Trigonal Ge2ScGaTe5 from first principles

Ge2ScGaTe5 was built from Ge2BiSbTe5 (R3m; itself made from Ge2Bi2Te5 by substitution) by replacing Sb by Ga, then replacing Bi by Sc.

Method
We optimised the atoms and lattice with plane-wave rev-vdW-DF2 in Quantum ESPRESSO, keeping the symmetry.

Computing times, on virtual CPUs of a shared server
Method | k-points | One run
rev-vdW-DF2 (Quantum ESPRESSO) | 8×8×8 | 6.5 min on 16 CPUs
One run is the wall time to compute the 9-atom cell from scratch, at fixed geometry with those k-points, plus any analysis of its bands, orbitals and charges, which differs between methods.

The density of states is a broadened average over interpolated bands, and can be 20% or more from the value at the Fermi level itself.

Properties
Property | rev-vdW-DF2
Formation energy (eV/atom) | −0.424
Volume per atom (Å³) | 28.20
Density of states at E_F (states/eV per atom) | 0.42

It has no band gap in rev-vdW-DF2.

Structure
The crystal is trigonal (R3m). Its primitive cell in POSCAR format:
Ge2ScGaTe5
1.0
2.0478 3.5469 0
-2.0478 3.5469 0
0 -2.3646 17.4711
Ge Ga Te Sc
2 1 5 1
Direct
0.9111 0.9111 0.7333
0.5056 0.5056 0.5167
0.6892 0.6892 0.0676
0.3968 0.3968 0.1904
0.2017 0.2017 0.605
0.7958 0.7958 0.3875
0.9965 0.9965 0.9896
0.6062 0.6062 0.8187
0.0971 0.0971 0.2914